Relaxed structures: Sc2ZnSnO6

In Sc2ZnSnO6, one Sn atom in 4 was replaced by V or Bi. All runs used one cell of 40 atoms, in which the atoms and the lattice relaxed.

V substituting for Sn in Sc2ZnSnO6 (R3), 1 in 4, spin-polarized, relaxed in PBEsol (VASP):
{"group": "R3", "cell": {"a": 10.551, "c": 14.192}, "sites": [["O", "9b", 0.0004, 0.6489, 0.8839], ["O", "9b", 0.0009, 0.8466, 0.3825], ["O", "9b", 0.0024, 0.3507, 0.3843], ["O", "9b", 0.0151, 0.8293, 0.7174], ["O", "9b", 0.0173, 0.184, 0.2184], ["O", "9b", 0.1435, 0.001, 0.8866], ["O", "9b", 0.1621, 0.1531, 0.043], ["O", "9b", 0.1625, 0.48, 0.2182], ["Sc", "3a", 0, 0, 0.2808], ["Sc", "3a", 0, 0, 0.7795], ["Sc", "9b", 0.0044, 0.503, 0.7771], ["Sc", "9b", 0.1695, 0.8291, 0.6144], ["Sn", "9b", 0.1666, 0.3345, 0.3203], ["V", "3a", 0, 0, 0.9837], ["Zn", "3a", 0, 0, 0.5002], ["Zn", "9b", 0.0046, 0.5, 0.5008]]}

Bi substituting for Sn in Sc2ZnSnO6 (R3), 1 in 4, spin-polarized, relaxed in PBEsol (VASP):
{"group": "R3", "cell": {"a": 10.675, "c": 14.296}, "sites": [["Bi", "3a", 0, 0, 0.9961], ["O", "9b", 0.0002, 0.345, 0.3801], ["O", "9b", 0.0042, 0.851, 0.3823], ["O", "9b", 0.0104, 0.8341, 0.7141], ["O", "9b", 0.0206, 0.6834, 0.2189], ["O", "9b", 0.021, 0.1838, 0.2161], ["O", "9b", 0.153, 0.6865, 0.7199], ["O", "9b", 0.1538, 0.0026, 0.8828], ["O", "9b", 0.1665, 0.4815, 0.2174], ["Sc", "3a", 0, 0, 0.2801], ["Sc", "3a", 0, 0, 0.7792], ["Sc", "9b", 0.0036, 0.501, 0.28], ["Sc", "9b", 0.1692, 0.3398, 0.1121], ["Sn", "9b", 0.0002, 0.5007, 0.9866], ["Zn", "3a", 0, 0, 0.4997], ["Zn", "9b", 0.1655, 0.8309, 0.8327]]}
